Relaxed structures: MgTi2Rh3

In MgTi2Rh3, one Rh atom in 12 (next to 4 Mg, 6 Rh and 4 Ti) was replaced by Ni or Pd. All runs used one cell of 24 atoms, in which the atoms and the lattice relaxed.

MgTi2Rh3 (P4/mmm), relaxed in r2SCAN:
{"group": "P4/mmm", "cell": {"a": 3.113, "c": 9.195}, "sites": [["Mg", "1a", 0, 0, 0], ["Rh", "1d", 0.5, 0.5, 0.5], ["Rh", "2h", 0.5, 0.5, 0.1818], ["Ti", "2g", 0, 0, 0.33]]}

MgTi2Rh3 (P4/mmm), relaxed in r2SCAN+SOC:
{"group": "P4/mmm", "cell": {"a": 3.113, "c": 9.195}, "sites": [["Mg", "1a", 0, 0, 0], ["Rh", "1d", 0.5, 0.5, 0.5], ["Rh", "2h", 0.5, 0.5, 0.1818], ["Ti", "2g", 0, 0, 0.33]]}

MgTi2Rh3 (P4/mmm), relaxed in HSE06:
{"group": "P4/mmm", "cell": {"a": 3.106, "c": 9.169}, "sites": [["Mg", "1a", 0, 0, 0], ["Rh", "1d", 0.5, 0.5, 0.5], ["Rh", "2h", 0.5, 0.5, 0.1835], ["Ti", "2g", 0, 0, 0.3296]]}

MgTi2Rh3 (P4/mmm), relaxed in HISS:
{"group": "P4/mmm", "cell": {"a": 3.096, "c": 9.142}, "sites": [["Mg", "1a", 0, 0, 0], ["Rh", "1d", 0.5, 0.5, 0.5], ["Rh", "2h", 0.5, 0.5, 0.1832], ["Ti", "2g", 0, 0, 0.3298]]}

Ni substituting for Rh (next to 4 Mg, 6 Rh and 4 Ti) in MgTi2Rh3 (P4/mmm), 1 in 12, relaxed in r2SCAN:
{"group": "I4mm", "cell": {"a": 6.2, "c": 18.462}, "sites": [["Mg", "8c", 0.2462, 0.2462, 0.2507], ["Ni", "2a", 0, 0, 0.3455], ["Rh", "2a", 0, 0, 0.156], ["Rh", "2a", 0, 0, 0.498], ["Rh", "2a", 0, 0, 0.6592], ["Rh", "2a", 0, 0, 0.8392], ["Rh", "2a", 0, 0, 0.9968], ["Rh", "4b", 0, 0.5, 0.0011], ["Rh", "4b", 0, 0.5, 0.16], ["Rh", "4b", 0, 0.5, 0.3415], ["Ti", "8c", 0.2488, 0.2488, 0.4144], ["Ti", "8c", 0.2497, 0.2497, 0.5849]]}

Ni substituting for Rh (next to 4 Mg, 6 Rh and 4 Ti) in MgTi2Rh3 (P4/mmm), 1 in 12, relaxed in PBEsol:
{"group": "I4mm", "cell": {"a": 6.161, "c": 18.375}, "sites": [["Mg", "8c", 0.2464, 0.2464, 0.2507], ["Ni", "2a", 0, 0, 0.345], ["Rh", "2a", 0, 0, 0.1566], ["Rh", "2a", 0, 0, 0.4984], ["Rh", "2a", 0, 0, 0.6596], ["Rh", "2a", 0, 0, 0.8394], ["Rh", "2a", 0, 0, 0.9975], ["Rh", "4b", 0, 0.5, 0.0006], ["Rh", "4b", 0, 0.5, 0.1599], ["Rh", "4b", 0, 0.5, 0.3412], ["Ti", "8c", 0.2488, 0.2488, 0.415], ["Ti", "8c", 0.2497, 0.2497, 0.5844]]}

Ni substituting for Rh (next to 4 Mg, 6 Rh and 4 Ti) in MgTi2Rh3 (P4/mmm), 1 in 12, relaxed in r2SCAN+SOC:
{"group": "I4mm", "cell": {"a": 6.205, "c": 18.434}, "sites": [["Mg", "8c", 0.2466, 0.2466, 0.2507], ["Ni", "2a", 0, 0, 0.3447], ["Rh", "2a", 0, 0, 0.1564], ["Rh", "2a", 0, 0, 0.4973], ["Rh", "2a", 0, 0, 0.6591], ["Rh", "2a", 0, 0, 0.8393], ["Rh", "2a", 0, 0, 0.9973], ["Rh", "4b", 0, 0.5, 0.0012], ["Rh", "4b", 0, 0.5, 0.1602], ["Rh", "4b", 0, 0.5, 0.3414], ["Ti", "8c", 0.2488, 0.2488, 0.4145], ["Ti", "8c", 0.2497, 0.2497, 0.5849]]}

Ni substituting for Rh (next to 4 Mg, 6 Rh and 4 Ti) in MgTi2Rh3 (P4/mmm), 1 in 12, relaxed in HSE06:
{"group": "I4mm", "cell": {"a": 6.183, "c": 18.473}, "sites": [["Mg", "8c", 0.2443, 0.2443, 0.2506], ["Ni", "2a", 0, 0, 0.3498], ["Rh", "2a", 0, 0, 0.1508], ["Rh", "2a", 0, 0, 0.4998], ["Rh", "2a", 0, 0, 0.6586], ["Rh", "2a", 0, 0, 0.8394], ["Rh", "2a", 0, 0, 0.9948], ["Rh", "4b", 0, 0.5, 0.0013], ["Rh", "4b", 0, 0.5, 0.1596], ["Rh", "4b", 0, 0.5, 0.3425], ["Ti", "8c", 0.2486, 0.2486, 0.4144], ["Ti", "8c", 0.2495, 0.2495, 0.585]]}

Ni substituting for Rh (next to 4 Mg, 6 Rh and 4 Ti) in MgTi2Rh3 (P4/mmm), 1 in 12, relaxed in HISS:
{"group": "I4mm", "cell": {"a": 6.161, "c": 18.455}, "sites": [["Mg", "8c", 0.2438, 0.2438, 0.2507], ["Ni", "2a", 0, 0, 0.351], ["Rh", "2a", 0, 0, 0.1495], ["Rh", "2a", 0, 0, 0.5007], ["Rh", "2a", 0, 0, 0.6589], ["Rh", "2a", 0, 0, 0.8391], ["Rh", "2a", 0, 0, 0.9941], ["Rh", "4b", 0, 0.5, 0.0012], ["Rh", "4b", 0, 0.5, 0.1597], ["Rh", "4b", 0, 0.5, 0.3424], ["Ti", "8c", 0.2484, 0.2484, 0.4144], ["Ti", "8c", 0.2495, 0.2495, 0.585]]}

Pd substituting for Rh (next to 4 Mg, 6 Rh and 4 Ti) in MgTi2Rh3 (P4/mmm), 1 in 12, relaxed in r2SCAN:
{"group": "I4mm", "cell": {"a": 6.229, "c": 18.462}, "sites": [["Mg", "8c", 0.2479, 0.2479, 0.7497], ["Pd", "2a", 0, 0, 0.334], ["Rh", "2a", 0, 0, 0.158], ["Rh", "2a", 0, 0, 0.497], ["Rh", "2a", 0, 0, 0.6585], ["Rh", "2a", 0, 0, 0.8413], ["Rh", "2a", 0, 0, 0.9988], ["Rh", "4b", 0, 0.5, 0.0019], ["Rh", "4b", 0, 0.5, 0.1598], ["Rh", "4b", 0, 0.5, 0.3424], ["Ti", "8c", 0.2482, 0.2482, 0.9162], ["Ti", "8c", 0.2499, 0.2499, 0.5851]]}

Pd substituting for Rh (next to 4 Mg, 6 Rh and 4 Ti) in MgTi2Rh3 (P4/mmm), 1 in 12, relaxed in PBEsol:
{"group": "I4mm", "cell": {"a": 6.192, "c": 18.347}, "sites": [["Mg", "8c", 0.2481, 0.2481, 0.7497], ["Pd", "2a", 0, 0, 0.3349], ["Rh", "2a", 0, 0, 0.1585], ["Rh", "2a", 0, 0, 0.498], ["Rh", "2a", 0, 0, 0.6588], ["Rh", "2a", 0, 0, 0.8413], ["Rh", "2a", 0, 0, 0.9995], ["Rh", "4b", 0, 0.5, 0.0012], ["Rh", "4b", 0, 0.5, 0.1596], ["Rh", "4b", 0, 0.5, 0.3419], ["Ti", "8c", 0.2482, 0.2482, 0.9167], ["Ti", "8c", 0.2498, 0.2498, 0.5845]]}

Pd substituting for Rh (next to 4 Mg, 6 Rh and 4 Ti) in MgTi2Rh3 (P4/mmm), 1 in 12, relaxed in r2SCAN+SOC:
{"group": "I4mm", "cell": {"a": 6.233, "c": 18.435}, "sites": [["Mg", "8c", 0.2478, 0.2478, 0.7497], ["Pd", "2a", 0, 0, 0.3338], ["Rh", "2a", 0, 0, 0.1582], ["Rh", "2a", 0, 0, 0.4962], ["Rh", "2a", 0, 0, 0.6582], ["Rh", "2a", 0, 0, 0.8412], ["Rh", "2a", 0, 0, 0.999], ["Rh", "4b", 0, 0.5, 0.0021], ["Rh", "4b", 0, 0.5, 0.16], ["Rh", "4b", 0, 0.5, 0.3425], ["Ti", "8c", 0.2483, 0.2483, 0.9162], ["Ti", "8c", 0.2498, 0.2498, 0.5852]]}

Pd substituting for Rh (next to 4 Mg, 6 Rh and 4 Ti) in MgTi2Rh3 (P4/mmm), 1 in 12, relaxed in HSE06:
{"group": "I4mm", "cell": {"a": 6.213, "c": 18.455}, "sites": [["Mg", "8c", 0.2481, 0.2481, 0.7497], ["Pd", "2a", 0, 0, 0.3336], ["Rh", "2a", 0, 0, 0.156], ["Rh", "2a", 0, 0, 0.4962], ["Rh", "2a", 0, 0, 0.6575], ["Rh", "2a", 0, 0, 0.842], ["Rh", "2a", 0, 0, 0.9975], ["Rh", "4b", 0, 0.5, 0.0027], ["Rh", "4b", 0, 0.5, 0.1593], ["Rh", "4b", 0, 0.5, 0.3441], ["Ti", "8c", 0.2488, 0.2488, 0.916], ["Ti", "8c", 0.2498, 0.2498, 0.5855]]}

Pd substituting for Rh (next to 4 Mg, 6 Rh and 4 Ti) in MgTi2Rh3 (P4/mmm), 1 in 12, relaxed in HISS:
{"group": "I4mm", "cell": {"a": 6.17, "c": 18.571}, "sites": [["Mg", "8c", 0.2482, 0.2482, 0.7495], ["Pd", "2a", 0, 0, 0.331], ["Rh", "2a", 0, 0, 0.1528], ["Rh", "2a", 0, 0, 0.5036], ["Rh", "2a", 0, 0, 0.6598], ["Rh", "2a", 0, 0, 0.842], ["Rh", "2a", 0, 0, 0.9949], ["Rh", "4b", 0, 0.5, 0.0023], ["Rh", "4b", 0, 0.5, 0.159], ["Rh", "4b", 0, 0.5, 0.345], ["Ti", "8c", 0.2489, 0.2489, 0.416], ["Ti", "8c", 0.2498, 0.2498, 0.0854]]}
